Relaxed structures: InAlPAs

In InAlPAs, every In atom was replaced by Sb, Tl or Bi. Each began in the structure of InAlPAs, and the atoms and the lattice relaxed within its symmetry.

SbAlPAs (R3m), unstable to distortion according to a learned potential, relaxed in r2SCAN (our DFT code):
{"group": "R3m", "cell": {"a": 3.921, "c": 48.395}, "sites": [["Al", "3a", 0, 0, 0.0085], ["Al", "3a", 0, 0, 0.7394], ["As", "3a", 0, 0, 0.4223], ["As", "3a", 0, 0, 0.9556], ["P", "3a", 0, 0, 0.1857], ["P", "3a", 0, 0, 0.6884], ["Sb", "3a", 0, 0, 0.259], ["Sb", "3a", 0, 0, 0.491]]}

SbAlPAs (R3m), unstable to distortion according to a learned potential, relaxed in PBE (Quantum ESPRESSO):
{"group": "R3m", "cell": {"a": 3.956, "c": 47.76}, "sites": [["Al", "3a", 0, 0, 0.2599], ["Al", "3a", 0, 0, 0.9918], ["As", "3a", 0, 0, 0.0458], ["As", "3a", 0, 0, 0.5759], ["P", "3a", 0, 0, 0.3114], ["P", "3a", 0, 0, 0.8132], ["Sb", "3a", 0, 0, 0.5085], ["Sb", "3a", 0, 0, 0.7434]]}

TlAlPAs (R3m), relaxed in r2SCAN (our DFT code):
{"group": "R3m", "cell": {"a": 4.132, "c": 40.773}, "sites": [["Al", "3a", 0, 0, 0.0042], ["Al", "3a", 0, 0, 0.7461], ["As", "3a", 0, 0, 0.4313], ["As", "3a", 0, 0, 0.9444], ["P", "3a", 0, 0, 0.1878], ["P", "3a", 0, 0, 0.6877], ["Tl", "3a", 0, 0, 0.251], ["Tl", "3a", 0, 0, 0.4975]]}

BiAlPAs (R3m), unstable to distortion according to a learned potential, relaxed in PBE (Quantum ESPRESSO):
{"group": "R3m", "cell": {"a": 4.032, "c": 47.41}, "sites": [["Al", "3a", 0, 0, 0.2599], ["Al", "3a", 0, 0, 0.9916], ["As", "3a", 0, 0, 0.0455], ["As", "3a", 0, 0, 0.5765], ["Bi", "3a", 0, 0, 0.5084], ["Bi", "3a", 0, 0, 0.7447], ["P", "3a", 0, 0, 0.3118], ["P", "3a", 0, 0, 0.8116]]}

BiAlPAs (R3m), held on the lattice of InAlPAs, relaxed in r2SCAN (our DFT code):
{"group": "R3m", "cell": {"a": 4.091, "c": 40.215}, "sites": [["Al", "3a", 0, 0, 0.2564], ["Al", "3a", 0, 0, 0.9875], ["As", "3a", 0, 0, 0.0461], ["As", "3a", 0, 0, 0.5784], ["Bi", "3a", 0, 0, 0.5093], ["Bi", "3a", 0, 0, 0.7458], ["P", "3a", 0, 0, 0.3134], ["P", "3a", 0, 0, 0.813]]}

BiAlPAs (R3m), held on the lattice of InAlPAs, relaxed in PBE (Quantum ESPRESSO):
{"group": "R3m", "cell": {"a": 4.127, "c": 40.57}, "sites": [["Al", "3a", 0, 0, 0.0134], ["Al", "3a", 0, 0, 0.743], ["As", "3a", 0, 0, 0.4214], ["As", "3a", 0, 0, 0.9543], ["Bi", "3a", 0, 0, 0.2543], ["Bi", "3a", 0, 0, 0.4907], ["P", "3a", 0, 0, 0.187], ["P", "3a", 0, 0, 0.686]]}
